Triclinic Zn3SnHg2S6 from first principles

This crystal was derived from Cd2HgS3 (Cmc21) by replacing 75% of the Cd by Zn in an ordered pattern, then replacing Cd by Sn.

We optimised the atoms and lattice with plane-wave HSE06 in our DFT code. We then ran r2SCAN+SOC (our DFT code) on the result. For comparison we relaxed it with r2SCAN (our DFT code).

Computing times, on virtual CPUs of a shared AMD EPYC server
Method | k-points | One run
HSE06 (our DFT code) | 2×2×2 | 59 s on 1 CPU
r2SCAN (our DFT code) | 4×4×4 | 1.9 min on 1 CPU
r2SCAN+SOC (our DFT code) | 4×4×4 | 2.4 min on 4 CPUs
TASK (GPAW) | 4×4×4 | not given
PBEsol0 (our DFT code) | 3×3×3 | 91 s on 2 CPUs
One run is the wall time to compute the 12-atom cell from scratch, at fixed geometry with those k-points, plus any analysis of its bands, orbitals and charges, which differs between methods. Semilocal runs correct the energies, forces and stresses of HSE06 (our DFT code) and PBEsol0 (our DFT code) for a coarse k-mesh, and a single run's time leaves them out.

The formation energy's elemental references include the S8 molecule. The HSE06 k-mesh is coarse, which can put its gap about 0.1 eV off.

The crystal is triclinic (P1). Its primitive cell in extended XYZ format, in Å:
12
Lattice="6.036 -3.4942 -0.0022 6.0473 3.5137 -0.0041 -0.0037 -0.0019 6.7256" pbc="T T T"
S 5.837 2.353 2.56
S 6.025 -2.19 5.97
S 8.17 1.106 6.312
S 4.172 -0.926 2.341
S 3.883 1.096 5.745
S 8.151 -1.388 2.345
Sn 8.13 1.149 3.359
Zn 4.048 -1.089 6.72
Zn 3.996 1.164 3.357
Zn 8.08 -1.223 -0.003
Hg 5.95 2.321 6.7
Hg 6.031 -2.27 3.434

At 0 K, PBEsol in our DFT code finds no imaginary vibration at the zone centre, though the machine-learned potential MACE-MPA-0 finds it unstable, with imaginary vibration in a supercell of 24 atoms (down to 57i cm⁻¹).

Band gap (eV): HSE06 gives 1.43, r2SCAN gives 0.94, r2SCAN+SOC gives 0.91
Formation energy (eV/atom): HSE06 gives −0.551, r2SCAN gives −0.565
Volume per atom (Å³): HSE06 gives 23.73, r2SCAN gives 23.44
Bulk modulus (GPa): HSE06 gives 59, r2SCAN gives 59
Harmonic-mean electron mass (m_e): r2SCAN gives 0.346, r2SCAN+SOC gives 0.324

In HSE06 the gap is indirect. The hybrid PBEsol0 in our DFT code disagrees on the band gap, giving 2.09 eV.